Relaxed structures: Zr2VPt

One point defect at a time was put into Zr2VPt: V vacancy; Pt vacancy. The perfect cell has 32 atoms. Its lattice was held, and the atoms relaxed.

Zr2VPt (P4/mmm), relaxed in r2SCAN:
{"group": "P4/mmm", "cell": {"a": 3.326, "c": 6.575}, "sites": [["Pt", "1d", 0.5, 0.5, 0.5], ["V", "1c", 0.5, 0.5, 0], ["Zr", "2g", 0, 0, 0.2457]]}

Zr2VPt (P4/mmm), relaxed in PBEsol:
{"group": "P4/mmm", "cell": {"a": 3.299, "c": 6.489}, "sites": [["Pt", "1d", 0.5, 0.5, 0.5], ["V", "1c", 0.5, 0.5, 0], ["Zr", "2g", 0, 0, 0.2455]]}

Zr2VPt (P4/mmm), relaxed in r2SCAN+rVV10:
{"group": "P4/mmm", "cell": {"a": 3.315, "c": 6.553}, "sites": [["Pt", "1d", 0.5, 0.5, 0.5], ["V", "1c", 0.5, 0.5, 0], ["Zr", "2g", 0, 0, 0.2459]]}

A neutral V vacancy in Zr2VPt (P4/mmm), 32-atom cell, spin-polarized, relaxed in r2SCAN:
{"group": "I4/mmm", "cell": {"a": 9.406, "c": 13.15}, "sites": [["Pt", "4d", 0, 0.5, 0.25], ["Pt", "4e", 0, 0, 0.2541], ["Pt", "8f", 0.25, 0.25, 0.25], ["V", "2b", 0, 0, 0.5], ["V", "4c", 0, 0.5, 0], ["V", "8h", 0.2456, 0.2456, 0.5], ["Zr", "16n", 0, 0.2432, 0.1195], ["Zr", "16n", 0, 0.2518, 0.3737]]}

A neutral V vacancy in Zr2VPt (P4/mmm), 32-atom cell, spin-polarized, relaxed in PBEsol:
{"group": "I4/mmm", "cell": {"a": 9.332, "c": 12.979}, "sites": [["Pt", "4d", 0, 0.5, 0.25], ["Pt", "4e", 0, 0, 0.2524], ["Pt", "8f", 0.25, 0.25, 0.25], ["V", "2b", 0, 0, 0.5], ["V", "4c", 0, 0.5, 0], ["V", "8h", 0.2433, 0.2433, 0.5], ["Zr", "16n", 0, 0.2444, 0.1189], ["Zr", "16n", 0, 0.2518, 0.375]]}

A neutral V vacancy in Zr2VPt (P4/mmm), 32-atom cell, spin-polarized, relaxed in r2SCAN+rVV10:
{"group": "I4/mmm", "cell": {"a": 9.377, "c": 13.106}, "sites": [["Pt", "4d", 0, 0.5, 0.25], ["Pt", "4e", 0, 0, 0.2539], ["Pt", "8f", 0.25, 0.25, 0.25], ["V", "2b", 0, 0, 0.5], ["V", "4c", 0, 0.5, 0], ["V", "8h", 0.2457, 0.2457, 0.5], ["Zr", "16n", 0, 0.2431, 0.1195], ["Zr", "16n", 0, 0.2517, 0.3738]]}

A neutral Pt vacancy in Zr2VPt (P4/mmm), 32-atom cell, spin-polarized, relaxed in r2SCAN:
{"group": "I4/mmm", "cell": {"a": 9.406, "c": 13.15}, "sites": [["Pt", "2b", 0, 0, 0.5], ["Pt", "4c", 0, 0.5, 0], ["Pt", "8h", 0.2495, 0.2495, 0.5], ["V", "4d", 0, 0.5, 0.25], ["V", "4e", 0, 0, 0.2547], ["V", "8f", 0.25, 0.25, 0.25], ["Zr", "16n", 0, 0.2428, 0.1244], ["Zr", "16n", 0, 0.2527, 0.3734]]}

A neutral Pt vacancy in Zr2VPt (P4/mmm), 32-atom cell, spin-polarized, relaxed in PBEsol:
{"group": "I4/mmm", "cell": {"a": 9.332, "c": 12.979}, "sites": [["Pt", "2b", 0, 0, 0.5], ["Pt", "4c", 0, 0.5, 0], ["Pt", "8h", 0.2499, 0.2499, 0.5], ["V", "4d", 0, 0.5, 0.25], ["V", "4e", 0, 0, 0.255], ["V", "8f", 0.25, 0.25, 0.25], ["Zr", "16n", 0, 0.2437, 0.1259], ["Zr", "16n", 0, 0.252, 0.3724]]}

A neutral Pt vacancy in Zr2VPt (P4/mmm), 32-atom cell, spin-polarized, relaxed in r2SCAN+rVV10:
{"group": "I4/mmm", "cell": {"a": 9.377, "c": 13.106}, "sites": [["Pt", "2b", 0, 0, 0.5], ["Pt", "4c", 0, 0.5, 0], ["Pt", "8h", 0.2489, 0.2489, 0.5], ["V", "4d", 0, 0.5, 0.25], ["V", "4e", 0, 0, 0.2547], ["V", "8f", 0.25, 0.25, 0.25], ["Zr", "16n", 0, 0.2426, 0.1241], ["Zr", "16n", 0, 0.2528, 0.3732]]}
